Computed properties of SnGaF5 (Immm)

The starting structure is a calculated one from the Alexandria database (agm002148198).

Method
We optimised the atoms and lattice with plane-wave r2SCAN in VASP, keeping the symmetry. We then ran the hybrid HSE06 (VASP) on the result. For comparison we relaxed it with PBEsol (GPAW) and the machine-learned potential SevenNet-l3i5.

Computing times, on virtual CPUs of a shared Intel Xeon server
Method | k-points | One run
r2SCAN (VASP) | 10×10×10 | not given
r2SCAN (GPAW) | 10×10×10 | 6.9 min on 8 CPUs
PBEsol (GPAW) | 10×10×10 | 4.5 min on 4 CPUs
r2SCAN-L (VASP) | 10×10×10 | not given
HSE06 (VASP) | 6×6×6 | not given
SevenNet-l3i5 | n/a | under 1 s on 1 CPU
One run is the wall time to compute the 7-atom cell from scratch, at fixed geometry with those k-points, plus any analysis of its bands, orbitals and charges, which differs between methods.

A machine-learned potential finds that this structure, once disturbed, distorts and gains at least 11 meV per atom.

Structure
The crystal is orthorhombic (Immm). Its primitive cell in extended XYZ format, in Å:
7
Lattice="-1.9527 3.3886 4.1679 1.9527 -3.3886 4.1679 1.9527 3.3886 -4.1679" pbc="T T T"
F 1.953 0 0
F 0 1.914 0
F 0 4.863 0
F 0 0 1.858
F 0 0 6.478
Ga 0 0 0
Sn 0 0 4.168

Ga has 6 F at 1.86 to 1.95 Å; Sn has 6 F at 2.31 to 2.45 Å.

Properties
Property | r2SCAN | HSE06 | PBEsol | SevenNet-l3i5
Band gap (eV) | 3.40 | 4.27 | 2.77 | n/a
Formation energy (eV/atom) | −2.625 | n/a | −2.419 | −2.492
Volume per atom (Å³) | 15.76 | n/a | 15.88 | 16.32
Harmonic-mean electron mass (m_e) | n/a | n/a | 0.566 | n/a

In r2SCAN the gap is indirect; the valence edge is mainly F p and Sn s; the conduction edge is mainly Sn p and Ga s.

Stability
At 0 K, SevenNet-l3i5 finds a vibration that is very soft or unstable.